Relaxed structures: In2GaAlN4

One point defect at a time was put into In2GaAlN4: N vacancy; Ga-on-Al antisite; Ga vacancy. The perfect cell has 32 atoms. Its lattice was held, and the atoms relaxed.

A neutral N vacancy in In2GaAlN4 (I-42m), 32-atom cell, relaxed in PBE (Quantum ESPRESSO):
31
Lattice="-4.7321 -4.7321 0 4.7321 -4.7321 0 0 4.7321 9.5922" pbc="T T T"
In 2.265 -7.005 0.033
In -0.074 -4.666 0.033
N -1.256 -5.878 1.36
N -3.679 -3.455 1.36
N 1.074 -3.422 1.357
N -1.223 -1.125 1.357
Al -0.1 -7.031 2.382
Ga -2.45 -4.649 2.394
Ga 2.295 -4.636 2.376
Al -0.085 -2.284 2.391
N 1.065 -5.866 3.406
N -1.233 -3.432 3.438
N 3.494 -3.437 3.445
N 1.064 -1.135 3.434
In -0.08 -4.66 4.783
In -2.461 -2.279 4.783
In 2.278 -2.273 4.789
In -0.074 0.079 4.789
N 1.123 -3.513 6.187
N -1.314 -1.076 6.187
N 3.443 -1.063 6.188
N 1.136 1.244 6.188
Al -2.332 0.201 7.117
Ga -0.085 -2.284 7.234
Al 2.285 0.086 7.227
Ga -0.145 2.389 7.178
N 1.131 -1.068 8.237
N -1.296 -3.495 8.263
N -1.302 1.231 8.275
In 0.009 -4.746 9.531
In -2.547 -2.189 9.531

A neutral Ga-on-Al antisite in In2GaAlN4 (I-42m), 32-atom cell, relaxed in PBE (Quantum ESPRESSO):
{"group": "I-4m2", "cell": {"a": 6.692, "c": 19.184}, "sites": [["Al", "2a", 0, 0, 0], ["Al", "2c", 0, 0.5, 0.25], ["Al", "2d", 0, 0.5, 0.75], ["Ga", "2b", 0, 0, 0.5], ["Ga", "4e", 0, 0, 0.2505], ["Ga", "4f", 0, 0.5, 0.0001], ["In", "16j", 0.2487, 0.2492, 0.1256], ["N", "8i", 0, 0.2433, 0.0539], ["N", "8i", 0, 0.2497, 0.5557], ["N", "8i", 0, 0.2559, 0.8032], ["N", "8i", 0, 0.2572, 0.304]]}

A neutral Ga vacancy in In2GaAlN4 (I-42m), 32-atom cell, spin-polarized, relaxed in PBE (Quantum ESPRESSO):
{"group": "I-4m2", "cell": {"a": 6.692, "c": 19.184}, "sites": [["Al", "4e", 0, 0, 0.2527], ["Al", "4f", 0, 0.5, 0.0057], ["Ga", "2a", 0, 0, 0], ["Ga", "2c", 0, 0.5, 0.25], ["Ga", "2d", 0, 0.5, 0.75], ["In", "16j", 0.2454, 0.2476, 0.8731], ["N", "8i", 0, 0.2388, 0.8004], ["N", "8i", 0, 0.2455, 0.3051], ["N", "8i", 0, 0.2541, 0.0554], ["N", "8i", 0, 0.3126, 0.565]]}
